Crystal record: K4InTaCl12 (R-3m)

K4InTaCl12 was built from K4AlTaCl12 (R-3m; itself made from K2TiCl6 by substitution) by replacing Al by In.

VASP relaxed the cell in PBEsol, with PBE PAW potentials (Cl, K_sv, In_d, Ta_pv), a 450 eV cutoff, Gaussian smearing of 0.02 eV. That geometry also served for the hybrid HSE06@PBE (GPAW) and rSCAN (VASP). A copy was also relaxed with the machine-learned potential PET-MAD-S 1.6.

Computing times, on virtual CPUs of a shared server
Method | k-points | One run
PBEsol (VASP) | 4×4×4 | not given
rSCAN (VASP) | 4×4×4 | not given
HSE06@PBE (GPAW) | 2×2×2 | 5.6 min on 6 CPUs
PET-MAD-S 1.6 | n/a | under 1 s on 1 CPU
One run is the wall time to compute the 18-atom cell from scratch, at fixed geometry with those k-points, plus any analysis of its bands, orbitals and charges, which differs between methods.

A machine-learned potential finds that this structure, once disturbed, distorts and gains at least 19 meV per atom.

The crystal is trigonal, R-3m (No. 166, hexagonal axes), with a = 7.066 Å, c = 35.392 Å. Its sites are In 3a (0, 0, 0); Cl 18h (0.0189, 0.5095, 0.1284), 18h (0.3318, 0.1659, 0.0419); K 6c (0, 0, 0.3602), 6c (0, 0, 0.1080); Ta 3b (0, 0, 1/2). Ta has 6 Cl at 2.35 Å; In has 6 Cl at 2.51 Å.

Property | PBEsol | HSE06@PBE | PET-MAD-S 1.6 | rSCAN
Band gap (eV) | 1.72 | 3.25 | n/a | 2.03
Formation energy (eV/atom) | −1.634 | n/a | −1.879 | n/a
Volume per atom (Å³) | 28.34 | n/a | 28.88 | n/a

In PBEsol the gap is direct; the valence edge is mainly Cl p; the conduction edge is mainly Ta d.

At 0 K, PET-MAD-S 1.6 finds it unstable, with imaginary vibration at the zone centre (down to 56i cm⁻¹).